V8Ga2C3N3 (P-3m1)

The starting structure is a calculated one from the Open Quantum Materials Database.

How was it computed?
Our DFT code relaxed the cell in r2SCAN, with our DFT code's soft PAW datasets, plane waves to 500 eV, Gaussian smearing of 0.1 eV. A copy was also relaxed with PBEsol (our DFT code).

Computing times, on virtual CPUs of a shared AMD EPYC server
Method | k-points | One run
r2SCAN (our DFT code) | 12×12×2 | 61 s on 1 CPU
r2SCAN (VASP) | 12×12×2 | not given
PBEsol (our DFT code) | 12×12×2 | 25 s on 1 CPU
MS-PBEl (VASP) | 12×12×2 | not given
r2SCAN+D3(BJ)-ATM (our DFT code) | 12×12×2 | 46 s on 1 CPU
HSE06 (our DFT code) | 11×11×2 | 32 s on 8 CPUs
PBEsol+DMFT (w2dynamics) | 14×14×2 | not given
One run is the wall time to compute the 16-atom cell from scratch, at fixed geometry with those k-points, plus any analysis of its bands, orbitals and charges, which differs between methods. DMFT's k-points and times are for primitive cells, which can have fewer atoms, and one run covers its bands and all the iterations of its loop.

The formation energy's elemental references include diamond-cubic C. The density of states is a broadened average over interpolated bands, and can be 20% or more from the value at the Fermi level itself. The k-mesh alone can make changes of about 3% in the density of states, so its trend here is hardly resolved.

Where are the atoms?
data_V8Ga2C3N3
_symmetry_space_group_name_H-M 'P-3m1'
_symmetry_Int_Tables_number 164
_cell_length_a 2.921
_cell_length_b 2.921
_cell_length_c 22.21
_cell_angle_alpha 90
_cell_angle_beta 90
_cell_angle_gamma 120
loop_
_atom_site_label
_atom_site_fract_x
_atom_site_fract_y
_atom_site_fract_z
C1 0 0 0
C2 0.6667 0.3333 0.11
N1 0 0 0.5
N2 0.6667 0.3333 0.3932
V1 0 0 0.1573
V2 0 0 0.3487
V3 0.3333 0.6667 0.0554
V4 0.3333 0.6667 0.4439
Ga1 0.3333 0.6667 0.2525

What is known of its stability?
At 0 K, PBEsol finds no imaginary vibration at the zone centre, though the machine-learned potential PET-MAD-S 1.6 finds it unstable, with imaginary vibration in a supercell of 64 atoms (down to 119i cm⁻¹).

What does the calculation predict?
Formation energy (eV/atom): r2SCAN gives −0.825, PBEsol gives −0.824
Bulk modulus (GPa): PBEsol gives 239
Density of states within 0.4 eV of E_F (states/eV per atom): r2SCAN gives 0.61, PBEsol gives 0.60
Shear modulus (GPa): PBEsol gives 150

The hybrid HSE06 in our DFT code disagrees on the density of states within 0.4 eV of E_F, giving 0.41 states/eV per atom. The tight-binding model GFN1-xTB has no result, as it failed a test of convergence.